Relaxed structures: LuNbO4

In LuNbO4, every Lu atom was replaced by Al or La. Each began in the structure of LuNbO4, and the atoms and the lattice relaxed within its symmetry.

LaNbO4 (P-4m2), held on the lattice of LuNbO4, relaxed in PBEsol (VASP):
{"group": "P-4m2", "cell": {"a": 3.526, "c": 5.235}, "sites": [["La", "1a", 0, 0, 0], ["Nb", "1c", 0.5, 0.5, 0.5], ["O", "2g", 0, 0.5, 0.2843], ["O", "2g", 0, 0.5, 0.7153]]}
